Relaxed structures: Ca4MgIn3

In Ca4MgIn3, every Ca atom was replaced by Cd, Ba, La or Eu. Each began in the structure of Ca4MgIn3, and the atoms and the lattice relaxed within its symmetry.

Ca4MgIn3 (R-3m), relaxed in PBEsol (our DFT code):
{"group": "R-3m", "cell": {"a": 5.392, "c": 26.444}, "sites": [["Ca", "6c", 0, 0, 0.1271], ["Ca", "6c", 0, 0, 0.3774], ["In", "3b", 0, 0, 0.5], ["In", "6c", 0, 0, 0.2536], ["Mg", "3a", 0, 0, 0]]}

Ca4MgIn3 (R-3m), relaxed in HSE06 (our DFT code):
{"group": "R-3m", "cell": {"a": 5.48, "c": 26.881}, "sites": [["Ca", "6c", 0, 0, 0.1268], ["Ca", "6c", 0, 0, 0.3772], ["In", "3b", 0, 0, 0.5], ["In", "6c", 0, 0, 0.2536], ["Mg", "3a", 0, 0, 0]]}

Ca4MgIn3 (R-3m), relaxed in rev-vdW-DF2 (CP2K):
{"group": "R-3m", "cell": {"a": 5.45, "c": 26.732}, "sites": [["Ca", "6c", 0, 0, 0.1273], ["Ca", "6c", 0, 0, 0.3776], ["In", "3b", 0, 0, 0.5], ["In", "6c", 0, 0, 0.2534], ["Mg", "3a", 0, 0, 0]]}

Cd4MgIn3 (R-3m), unstable to distortion according to a learned potential, relaxed in HSE06 (our DFT code):
{"group": "R-3m", "cell": {"a": 5.196, "c": 25.123}, "sites": [["Cd", "6c", 0, 0, 0.1234], ["Cd", "6c", 0, 0, 0.3746], ["In", "3b", 0, 0, 0.5], ["In", "6c", 0, 0, 0.2521], ["Mg", "3a", 0, 0, 0]]}

Ba4MgIn3 (R-3m), relaxed in HSE06 (our DFT code):
{"group": "R-3m", "cell": {"a": 6.066, "c": 29.732}, "sites": [["Ba", "6c", 0, 0, 0.1269], ["Ba", "6c", 0, 0, 0.377], ["In", "3b", 0, 0, 0.5], ["In", "6c", 0, 0, 0.2516], ["Mg", "3a", 0, 0, 0]]}

La4MgIn3 (R-3m), relaxed in HSE06 (our DFT code):
{"group": "R-3m", "cell": {"a": 5.601, "c": 27.455}, "sites": [["In", "3b", 0, 0, 0.5], ["In", "6c", 0, 0, 0.2551], ["La", "6c", 0, 0, 0.1269], ["La", "6c", 0, 0, 0.3774], ["Mg", "3a", 0, 0, 0]]}

La4MgIn3 (R-3m), relaxed in rev-vdW-DF2 (CP2K):
{"group": "R-3m", "cell": {"a": 5.6, "c": 27.464}, "sites": [["In", "3b", 0, 0, 0.5], ["In", "6c", 0, 0, 0.2544], ["La", "6c", 0, 0, 0.127], ["La", "6c", 0, 0, 0.3774], ["Mg", "3a", 0, 0, 0]]}

Eu4MgIn3 (R-3m), spin-polarized, relaxed in r2SCAN (our DFT code):
{"group": "R-3m", "cell": {"a": 5.593, "c": 27.414}, "sites": [["Eu", "6c", 0, 0, 0.1276], ["Eu", "6c", 0, 0, 0.3778], ["In", "3b", 0, 0, 0.5], ["In", "6c", 0, 0, 0.254], ["Mg", "3a", 0, 0, 0]]}

Eu4MgIn3 (R-3m), spin-polarized, relaxed in HSE06 (our DFT code):
{"group": "R-3m", "cell": {"a": 5.695, "c": 27.895}, "sites": [["Eu", "6c", 0, 0, 0.127], ["Eu", "6c", 0, 0, 0.3772], ["In", "3b", 0, 0, 0.5], ["In", "6c", 0, 0, 0.2527], ["Mg", "3a", 0, 0, 0]]}

Eu4MgIn3 (R-3m), held on the lattice of Ca4MgIn3, spin-polarized, relaxed in PBEsol (our DFT code):
{"group": "R-3m", "cell": {"a": 5.392, "c": 26.444}, "sites": [["Eu", "6c", 0, 0, 0.127], ["Eu", "6c", 0, 0, 0.3772], ["In", "3b", 0, 0, 0.5], ["In", "6c", 0, 0, 0.2533], ["Mg", "3a", 0, 0, 0]]}

Eu4MgIn3 (R-3m), held on the lattice of Ca4MgIn3, spin-polarized, relaxed in HSE06 (our DFT code):
{"group": "R-3m", "cell": {"a": 5.48, "c": 26.883}, "sites": [["Eu", "6c", 0, 0, 0.1265], ["Eu", "6c", 0, 0, 0.3766], ["In", "3b", 0, 0, 0.5], ["In", "6c", 0, 0, 0.2523], ["Mg", "3a", 0, 0, 0]]}
